Magnetic moments of HoFe6Co6C6 (R-3m)

The starting structure is that of HoCo12B6 (R-3m), with the Co on one of its sites replaced by Fe, and B replaced by C.

VASP relaxed the atoms and the lattice in PBE, with PBE PAW potentials (C, Fe_pv, Co, Ho_3), a 520 eV cutoff, Gaussian smearing of 0.1 eV and 5×5×5 k-points along the computed cell's own vectors. The spins are collinear and spin–orbit coupling is left out, so no moment has an orbital part. An atom's moment is the part within a sphere round it, so the atoms' moments needn't add up to the cell's. In a test, such moments on V to Ni lay typically 0.2 to 0.4 μB from measured ordered moments. In a test, a search of spin orders like the one below ended with antiparallel spins for three in four known antiferromagnets, and with parallel ones for seven in eight ferromagnets.

Computing times, on virtual CPUs of a shared server
Method | k-points | Work | Runs | Total CPU time
PBE (VASP) | 5×5×5 | 1 cell of 19 atoms, relaxed | 4 | 2.4 h
A total includes any relaxation, mostly from another method's geometry, and further runs for band edges, spin states, other properties or references, whose cells and meshes can differ.

The 4f electrons of Ho are frozen in the core, as in Ho³⁺, so no computed moment includes theirs. By Hund's rules the free ion has 10 μB, from spin and orbit together, and a crystal's field can lower that. The PBE formation energy is against the pure elements, each relaxed by the same method, and has no fitted corrections. In a test on known compounds, such values lay typically 0.05 eV per atom from measured enthalpies, and over 0.18 in one case of ten. It doesn't show whether the crystal is stable against other compounds.

Net spin moment of the 19-atom cell, without the 4f electrons of Ho: PBE gives 5.57 μB
Formation energy: PBE gives 0.017 eV/atom
Volume: PBE gives 9.43 Å³ per atom

In PBE the state given has parallel spins, and no gap or one of under 0.1 eV. Its spins started with sizes of 3 μB on Fe and 2.5 μB on Co. The crystal was first relaxed from a start with parallel spins, and two other patterns of signs were then tried at that geometry. The first state is the one given. The nearest other had antiparallel spins that cancel, and lay 18 meV per atom of Co above it. An order that wasn't tried may lie lower. The relaxation kept the symmetry of the atoms and their starting spins. Any distortions of under 0.02 Å were then averaged out.

The crystal is trigonal (R-3m). Its 19-atom cell in fractional coordinates:
a, b, c = 5.84, 5.84, 5.84 Å; α, β, γ = 103.58°, 103.58°, 103.58°
C 0.6636 0.2262 0.2262
C 0.2262 0.6636 0.2262
C 0.2262 0.2262 0.6636
C 0.3364 0.7738 0.7738
C 0.7738 0.3364 0.7738
C 0.7738 0.7738 0.3364
Fe 0.8643 0.5 0.1357
Fe 0.1357 0.8643 0.5
Fe 0.5 0.1357 0.8643
Fe 0.8643 0.1357 0.5
Fe 0.5 0.8643 0.1357
Fe 0.1357 0.5 0.8643
Co 0.8131 0.5465 0.5465
Co 0.5465 0.8131 0.5465
Co 0.5465 0.5465 0.8131
Co 0.1869 0.4535 0.4535
Co 0.4535 0.1869 0.4535
Co 0.4535 0.4535 0.1869
Ho 0 0 0

Spin moments in μB, without the 4f electrons of Ho, in the same order of atoms:
PBE: −0.02 −0.02 −0.02 −0.02 −0.02 −0.02 0.31 0.31 0.31 0.31 0.31 0.31 0.66 0.66 0.66 0.66 0.66 0.66 −0.07